Relaxed structures: Mo2SSe3

In Mo2SSe3, one Mo atom in 8 (next to 6 Se) was replaced by Sc, Fe or Bi. All runs used one cell of 24 atoms, in which the atoms and the lattice relaxed.

Sc substituting for Mo (next to 6 Se) in Mo2SSe3 (P3m1), 1 in 8, spin-polarized, relaxed in PBE+D3(BJ) (VASP):
{"group": "P3m1", "cell": {"a": 6.562, "c": 12.476}, "sites": [["Mo", "1b", "1/3", "2/3", 0.2577], ["Mo", "3d", 0.3334, 0.1667, 0.2573], ["Mo", "3d", 0.5039, 0.0078, 0.7473], ["S", "1a", 0, 0, 0.3776], ["S", "3d", 0.5002, 0.0005, 0.378], ["Sc", "1a", 0, 0, 0.748], ["Se", "1a", 0, 0, 0.122], ["Se", "1b", "1/3", "2/3", 0.6165], ["Se", "1b", "1/3", "2/3", 0.878], ["Se", "3d", 0.0002, 0.5001, 0.122], ["Se", "3d", 0.3392, 0.1696, 0.6091], ["Se", "3d", 0.3397, 0.1699, 0.8864]]}

Fe substituting for Mo (next to 6 Se) in Mo2SSe3 (P3m1), 1 in 8, spin-polarized, relaxed in PBE+D3(BJ) (VASP):
{"group": "P3m1", "cell": {"a": 6.488, "c": 12.506}, "sites": [["Fe", "1a", 0, 0, 0.7474], ["Mo", "1b", "1/3", "2/3", 0.2576], ["Mo", "3d", 0.0045, 0.5023, 0.7473], ["Mo", "3d", 0.3334, 0.1667, 0.2573], ["S", "1a", 0, 0, 0.3785], ["S", "3d", 0.5002, 0.0005, 0.379], ["Se", "1a", 0, 0, 0.1214], ["Se", "1b", "1/3", "2/3", 0.6107], ["Se", "1b", "1/3", "2/3", 0.8836], ["Se", "3d", 0.323, 0.1615, 0.6171], ["Se", "3d", 0.3251, 0.1625, 0.8782], ["Se", "3d", 0.5001, 0.0002, 0.1212]]}

Bi substituting for Mo (next to 6 Se) in Mo2SSe3 (P3m1), 1 in 8, spin-polarized, relaxed in PBE+D3(BJ) (VASP):
{"group": "P3m1", "cell": {"a": 6.604, "c": 12.667}, "sites": [["Bi", "1a", 0, 0, 0.7466], ["Mo", "1b", "1/3", "2/3", 0.2576], ["Mo", "3d", 0.3333, 0.1667, 0.2573], ["Mo", "3d", 0.5028, 0.0056, 0.7477], ["S", "1a", 0, 0, 0.3758], ["S", "3d", 0.0007, 0.5003, 0.3757], ["Se", "1a", 0, 0, 0.1244], ["Se", "1b", "1/3", "2/3", 0.619], ["Se", "1b", "1/3", "2/3", 0.8763], ["Se", "3d", 0.0011, 0.5006, 0.1246], ["Se", "3d", 0.3694, 0.1847, 0.8919], ["Se", "3d", 0.3716, 0.1858, 0.6029]]}
